Crystal record: PtAgNi2Al4 (Amm2)

This crystal was built from RhCoNi2Al4 (Amm2; itself made from NiAl by substitution) by replacing Rh by Pt, then replacing Co by Ag.

Method
Structure relaxed by r2SCAN in the program VASP. Relaxed separately: the machine-learned potential MACE-MPA-0.

Computing times, on virtual CPUs of a shared Intel Xeon server
Method | k-points | One run
r2SCAN (VASP) | 13×7×7 | not given
r2SCAN (GPAW) | 13×7×7 | 6.1 min on 8 CPUs
MACE-MPA-0 | n/a | under 1 s on 1 CPU
One run is the wall time to compute the 8-atom cell from scratch, at fixed geometry with those k-points, plus any analysis of its bands, orbitals and charges, which differs between methods.

The properties listed below are for a state with no moment on Ni. The density of states is a broadened average over interpolated bands, and can be 20% or more from the value at the Fermi level itself.

Structure
{"space_group": "Amm2 (No. 38)", "abc_angstrom": [2.88, 6.307, 11.875], "angles": [90, 90, 90], "sites": [["Al", "4e", 0.5, 0.2672, 0.3717], ["Al", "4e", 0.5, 0.2104, 0.1299], ["Ag", "2a", 0, 0, 0.499], ["Ni", "2a", 0, 0, 0.9966], ["Ni", "2a", 0, 0, 0.2645], ["Pt", "2a", 0, 0, 0.7367]]}

Properties
Method | Formation energy (eV/atom) | Volume per atom (Å³) | Bulk modulus (GPa) | Density of states at E_F (states/eV per atom)
r2SCAN | −0.585 | 13.48 | n/a | 0.30
MACE-MPA-0 | −0.553 | 13.76 | 146 | n/a

It has no band gap in r2SCAN. The force field EAM has no result, as it relaxes the crystal to another structure.

Stability
At 0 K, MACE-MPA-0 finds no imaginary vibration in a supercell of 16 atoms.